Relaxed structures: Ag2GeS3

The Ge and Ag atoms of Ag2GeS3 were arranged in different patterns on the sites that they share. All patterns used one cell of 12 atoms with 6 of these sites, and the atoms and the lattice relaxed.

Ag2GeS3 (Imm2), relaxed in PBEsol (GPAW):
{"group": "Imm2", "cell": {"a": 3.823, "b": 11.639, "c": 5.838}, "sites": [["Ag", "4d", 0, 0.341, 0.0016], ["Ge", "2a", 0, 0, 0.9714], ["S", "2b", 0, 0.5, 0.7133], ["S", "4d", 0, 0.1605, 0.773]]}
